HfTiTaN3 (I4mm)

This crystal was built from HfTiNbN3 (I4mm; itself made from HfN by substitution) by replacing Nb by Ta.

We optimised the atoms and lattice with plane-wave r2SCAN, keeping the symmetry. For comparison we relaxed it with PBEsol.

Computing times, on virtual CPUs of a shared AMD EPYC server
Method | k-points | One run
r2SCAN | 11×11×11 | 64 s on 1 CPU
PBEsol | 11×11×11 | 47 s on 1 CPU
r2SCAN+SOC | 11×11×11 | 2.5 min on 1 CPU
HSE06 | 9×9×9 | 56 s on 6 CPUs
PBEsol+DMFT (w2dynamics) | 14×14×14 | not given
One run is the wall time to compute the 6-atom cell from scratch, at fixed geometry with those k-points, plus any analysis of its bands, orbitals and charges, which differs between methods. DMFT's k-points and times are for primitive cells, which can have fewer atoms, and one run covers its bands and all the iterations of its loop.

The plasma energy is the unscreened one, from the bands' slopes on the Fermi surface, which was sampled on a fine grid of its own, and not on the k-mesh. It is not the plasmon's energy, which is shifted by transitions between bands. Among metals that have been measured, Drude fits to optical data mostly come within 10% of such values for simple and noble metals. They are up to about 40% lower for transition metals and their compounds, and lower still for strongly correlated ones. The mean over directions is a root mean square, and can be far from the value in any one direction: here the values in the basal plane and along c differ by a factor of up to 4.4. Spin-orbit coupling can matter with Hf and Ta: in tests on metals with 5d elements, it lowered the plasma energy by 5% typically and 17% at most. The product ρλ of resistivity and mean free path follows from the Fermi surface alone, which was sampled on a fine grid of its own, and not on the k-mesh. It assumes one mean free path λ for all electrons, and gives neither ρ nor λ by itself. The smaller it is, the less resistivity a thin film's or wire's surfaces add. As a guide to real films it is rough: among metals that have been measured, fits to resistivity against thickness match it for some, and are larger for most, at times tenfold. The mean over directions is a harmonic one, and can be far from the value in any one direction: here the values in the basal plane and along c differ more than tenfold. Spin-orbit coupling can matter with Hf and Ta: in tests on W and Pt, it raised ρλ by 10 to 25%.

The crystal is tetragonal (I4mm). Its primitive cell in POSCAR format:
HfTiTaN3
1.0
0 -3.1009 0
-3.1009 0 0
1.5505 -1.5505 -6.6897
N Ti Ta Hf
3 1 1 1
Direct
0.837 0.163 0.3261
0.1636 0.8364 0.6728
0.4978 0.5022 0.0044
0.6753 0.3247 0.6495
0.3204 0.6796 0.3593
0.006 0.994 0.988

Property | r2SCAN | PBEsol
Formation energy (eV/atom) | −1.620 | −1.620
Volume per atom (Å³) | 10.72 | 10.49
Drude plasma energy (mean over directions), in eV | 7.31 | 7.95
Resistivity times mean free path, ρλ (mean over directions), in 10⁻¹⁶ Ω m² | 8.00 | 6.55

It has no band gap in r2SCAN, and the states at the Fermi level are mainly Ti d and Ta d. It has none in HSE06 either. Dynamical mean-field theory (PBEsol+DMFT in w2dynamics; U = 4.6 eV and J = 0.57 eV on Ti d; a static U of 6 eV on N p) describes the paramagnet at 600 K. Such results depend on U and J, and some true Mott insulators stay metals. The paramagnet is a Fermi liquid. It has a mass enhancement of 1.1 and no large unscreened d moment.

At 0 K, the machine-learned potential MACE-MPA-0 finds no imaginary vibration in a supercell of 24 atoms.